Relaxed structures: RuCuAl4

Films of RuCuAl4 with (100) faces were cut to different thicknesses. Each has the bulk's composition, and bare surfaces. The in-plane lattice was held at the bulk's, and all atoms relaxed.

The (100) surface of RuCuAl4 (I422), 5.9 Å film, relaxed in r2SCAN (VASP):
12
Lattice="5.9373 0 0 0 5.1505 0 0 0 18.0338" pbc="T T F"
Al 4.994 1.535 6.683
Al 0.943 3.615 6.683
Cu 2.969 0 7.36
Ru 2.969 2.575 7.634
Al 1.07 1.288 8.565
Al 4.867 3.862 8.565
Al 4.039 1.287 9.469
Al 1.899 3.863 9.469
Ru 0 0 10.4
Cu 0 2.575 10.673
Al 2.025 1.04 11.35
Al 3.912 4.111 11.35
